Relaxed structures: RuSbP

In RuSbP, every Ru atom was replaced by Fe or Os. Each began in the structure of RuSbP, and the atoms and the lattice relaxed within its symmetry.

RuSbP (Pmn21), relaxed in rSCAN (VASP):
{"group": "Pmn2_1", "cell": {"a": 3.066, "b": 5.558, "c": 6.305}, "sites": [["P", "2a", 0, 0.0633, 0.6475], ["Ru", "2a", 0, 0.2143, 0.0008], ["Sb", "2a", 0, 0.4129, 0.3789]]}

RuSbP (Pmn21), relaxed in PBEsol0 (VASP):
{"group": "Pmn2_1", "cell": {"a": 3.0, "b": 5.492, "c": 6.228}, "sites": [["P", "2a", 0, 0.0638, 0.6473], ["Ru", "2a", 0, 0.2157, 0.0011], ["Sb", "2a", 0, 0.4124, 0.3788]]}

FeSbP (Pmn21), relaxed in PBEsol (VASP):
{"group": "Pmn2_1", "cell": {"a": 2.955, "b": 5.314, "c": 6.024}, "sites": [["Fe", "2a", 0, 0.2088, 0.9988], ["P", "2a", 0, 0.0545, 0.6553], ["Sb", "2a", 0, 0.4226, 0.3731]]}

FeSbP (Pmn21), relaxed in rSCAN (VASP):
{"group": "Pmn2_1", "cell": {"a": 2.971, "b": 5.344, "c": 6.07}, "sites": [["Fe", "2a", 0, 0.2104, 0.0004], ["P", "2a", 0, 0.0563, 0.6518], ["Sb", "2a", 0, 0.422, 0.3749]]}

OsSbP (Pmn21), relaxed in r2SCAN (VASP):
{"group": "Pmn2_1", "cell": {"a": 3.095, "b": 5.554, "c": 6.311}, "sites": [["Os", "2a", 0, 0.2128, 0.0003], ["P", "2a", 0, 0.0631, 0.6479], ["Sb", "2a", 0, 0.4129, 0.379]]}

OsSbP (Pmn21), relaxed in PBEsol (VASP):
{"group": "Pmn2_1", "cell": {"a": 3.061, "b": 5.55, "c": 6.284}, "sites": [["Os", "2a", 0, 0.2124, 0.9991], ["P", "2a", 0, 0.0631, 0.6497], ["Sb", "2a", 0, 0.4118, 0.3784]]}

OsSbP (Pmn21), relaxed in rSCAN (VASP):
{"group": "Pmn2_1", "cell": {"a": 3.094, "b": 5.553, "c": 6.308}, "sites": [["Os", "2a", 0, 0.2128, 0.0003], ["P", "2a", 0, 0.0633, 0.6478], ["Sb", "2a", 0, 0.4128, 0.3791]]}

OsSbP (Pmn21), relaxed in PBEsol0 (VASP):
{"group": "Pmn2_1", "cell": {"a": 3.037, "b": 5.499, "c": 6.248}, "sites": [["Os", "2a", 0, 0.2147, 0.0006], ["P", "2a", 0, 0.0646, 0.6476], ["Sb", "2a", 0, 0.4115, 0.379]]}

FeSbP (Pmn21), held on the lattice of RuSbP, relaxed in r2SCAN (VASP):
{"group": "Pmn2_1", "cell": {"a": 3.067, "b": 5.559, "c": 6.303}, "sites": [["Fe", "2a", 0, 0.2076, 0.0013], ["P", "2a", 0, 0.0532, 0.6487], ["Sb", "2a", 0, 0.4216, 0.3772]]}

FeSbP (Pmn21), held on the lattice of RuSbP, relaxed in PBEsol (VASP):
{"group": "Pmn2_1", "cell": {"a": 3.031, "b": 5.542, "c": 6.263}, "sites": [["Fe", "2a", 0, 0.2054, 0.9985], ["P", "2a", 0, 0.0508, 0.6538], ["Sb", "2a", 0, 0.4228, 0.3749]]}

FeSbP (Pmn21), held on the lattice of RuSbP, relaxed in rSCAN (VASP):
{"group": "Pmn2_1", "cell": {"a": 3.066, "b": 5.559, "c": 6.305}, "sites": [["Fe", "2a", 0, 0.2079, 0.0013], ["P", "2a", 0, 0.0534, 0.6488], ["Sb", "2a", 0, 0.4215, 0.3771]]}
